Orthorhombic CuAuGe2 from first principles

This crystal was built from IrAuGe2 (Pmn21; itself made from PtSi by substitution) by replacing Ir by Cu.

The geometry is from PBEsol (GPAW, 600 eV cutoff) under symmetry constraints. Values from the machine-learned potential PET-OMat-S follow a separate relaxation.

Computing times, on virtual CPUs of a shared server
Method | k-points | One run
PBEsol (GPAW) | 10×7×6 | 3.6 min on 4 CPUs
PET-OMat-S | n/a | under 1 s on 1 CPU
One run is the wall time to compute the 8-atom cell from scratch, at fixed geometry with those k-points, plus any analysis of its bands, orbitals and charges, which differs between methods.

The cell's proportions changed by 56% as it relaxed. The density of states is a broadened average over interpolated bands, and can be 20% or more from the value at the Fermi level itself.

The crystal is orthorhombic (Pmn21). Its primitive cell in fractional coordinates:
a, b, c = 4.506, 6.486, 4.746 Å; α, β, γ = 90°, 90°, 90°
Ge 0.5 0.1171 0.8695
Ge 0 0.3533 0.1146
Ge 0.5 0.6467 0.6146
Ge 0 0.8829 0.3695
Cu 0 0.2013 0.6415
Cu 0.5 0.7987 0.1415
Au 0.5 0.2892 0.3744
Au 0 0.7108 0.8744

At 0 K, PET-OMat-S finds almost no stiffness against one strain. In PBEsol it is unstable against its elements.

Formation energy (eV/atom): PBEsol gives 0.058, PET-OMat-S gives 0.068
Volume per atom (Å³): PBEsol gives 17.34, PET-OMat-S gives 18.22
Density of states at E_F (states/eV per atom): PBEsol gives 0.32

It has no band gap in PBEsol.